Relaxed structures: Mn3Ge

Films of Mn3Ge with (111) faces were cut to different thicknesses. Each has the bulk's composition, and bare surfaces. The in-plane lattice was held at the bulk's, and all atoms relaxed.

Mn3Ge (Pm-3m), spin-polarized, relaxed in PBEsol (GPAW):
{"group": "Pm-3m", "cell": {"a": 3.601}, "sites": [["Ge", "1a", 0, 0, 0], ["Mn", "3c", 0, 0.5, 0.5]]}

The (111) surface of Mn3Ge (Pm-3m), 6.2 Å film, spin-polarized, relaxed in PBEsol (GPAW):
12
Lattice="5.0936 0 0 -2.5468 4.4112 0 0 0 17.1489" pbc="T T F"
Ge 2.547 1.47 6.35
Mn 0 1.444 6.593
Mn -1.296 3.689 6.593
Mn 1.296 3.689 6.593
Mn 1.273 0.735 8.574
Mn 3.82 0.735 8.574
Ge 0 2.941 8.574
Mn 2.547 2.941 8.574
Mn 2.547 0.026 10.556
Mn 1.296 2.192 10.556
Mn 3.797 2.192 10.556
Ge 0 0 10.799

The (111) surface of Mn3Ge (Pm-3m), 8.3 Å film, spin-polarized, relaxed in PBEsol (GPAW):
16
Lattice="5.0936 0 0 -2.5468 4.4112 0 0 0 19.2234" pbc="T T F"
Ge 2.547 1.47 6.329
Mn 0 1.47 6.588
Mn -1.274 3.676 6.588
Mn 1.274 3.676 6.588
Mn 1.298 0.749 8.554
Mn 3.796 0.749 8.554
Mn 2.547 2.912 8.554
Ge 0 2.941 8.656
Ge 0 0 10.568
Mn 2.547 0.028 10.669
Mn 1.298 2.191 10.669
Mn 3.796 2.191 10.669
Mn 0 1.471 12.636
Mn -1.273 3.676 12.636
Mn 1.273 3.676 12.636
Ge 2.547 1.47 12.895
